Relaxed structures: Mn2AuN

Films of Mn2AuN with (11-20) faces were cut to different thicknesses. Each has the bulk's composition, and bare surfaces. Indices refer to the conventional cell of the ordered crystal (R-3m). The in-plane lattice was held at the bulk's, and all atoms relaxed.

The (11-20) surface of Mn2AuN (R-3m), 4.3 Å film, spin-polarized, relaxed in PBEsol (doubtful):
12
Lattice="6.6172 -0.0002 0 -1.2426 4.8089 0 0 0 15.8675" pbc="T T F"
N 3.309 0 6.478
Au -0.621 2.404 6.545
Mn 1.911 1.239 6.581
Mn 3.464 3.57 6.581
Au 0 0 7.934
Mn 4.006 0.959 7.934
N 2.687 2.404 7.934
Mn 1.369 3.85 7.934
Mn 1.911 1.239 9.287
Au -0.621 2.404 9.323
Mn 3.464 3.57 9.287
N 3.309 0 9.39

The (11-20) surface of Mn2AuN (R-3m), 5.7 Å film, spin-polarized, relaxed in PBEsol:
16
Lattice="6.6172 -0.0002 0 -1.2426 4.8089 0 0 0 17.3013" pbc="T T F"
N 3.309 0 6.485
Mn 1.952 1.249 6.601
Au -0.621 2.404 6.601
Mn 3.423 3.56 6.601
Au 0 0 7.811
Mn 4.049 1.068 7.874
Mn 1.325 3.741 7.874
N 2.687 2.404 7.958
N 3.309 0 9.343
Mn 1.947 1.336 9.427
Mn 3.428 3.472 9.427
Au -0.621 2.404 9.49
Au 0 0 10.7
Mn 4.044 1.155 10.701
Mn 1.33 3.654 10.701
N 2.687 2.404 10.816

The (11-20) surface of Mn2AuN (R-3m), 7.2 Å film, spin-polarized, relaxed in PBEsol:
20
Lattice="6.6172 -0.0002 0 -1.2426 4.8089 0 0 0 18.735" pbc="T T F"
N 3.309 0 6.504
Au -0.621 2.404 6.539
Mn 1.961 1.257 6.586
Mn 3.413 3.551 6.586
Au 0 0 7.866
Mn 4.074 1.077 7.882
N 2.687 2.404 7.94
Mn 1.301 3.732 7.882
N 3.309 0 9.368
Mn 1.95 1.322 9.368
Au -0.621 2.404 9.368
Mn 3.425 3.486 9.368
N 2.687 2.404 10.795
Au 0 0 10.869
Mn 4.074 1.077 10.853
Mn 1.301 3.732 10.853
Mn 1.961 1.257 12.149
Mn 3.413 3.551 12.149
N 3.309 0 12.231
Au -0.621 2.404 12.196

The (11-20) surface of Mn2AuN (R-3m), 8.6 Å film, spin-polarized, relaxed in PBEsol:
24
Lattice="6.6172 -0.0002 0 -1.2426 4.8089 0 0 0 20.1688" pbc="T T F"
N 3.309 0 6.492
Mn 1.966 1.256 6.59
Au -0.621 2.404 6.562
Mn 3.409 3.552 6.59
Au 0 0 7.835
Mn 4.071 1.071 7.883
N 2.687 2.404 7.941
Mn 1.304 3.737 7.883
N 3.309 0 9.35
Mn 1.929 1.342 9.382
Au -0.621 2.404 9.423
Mn 3.445 3.467 9.382
Au 0 0 10.745
Mn 4.067 1.062 10.787
N 2.687 2.404 10.819
Mn 1.308 3.746 10.787
N 3.309 0 12.228
Mn 1.925 1.333 12.286
Au -0.621 2.404 12.334
Mn 3.45 3.476 12.286
Au 0 0 13.607
Mn 4.03 1.148 13.578
Mn 1.345 3.661 13.578
N 2.687 2.404 13.677
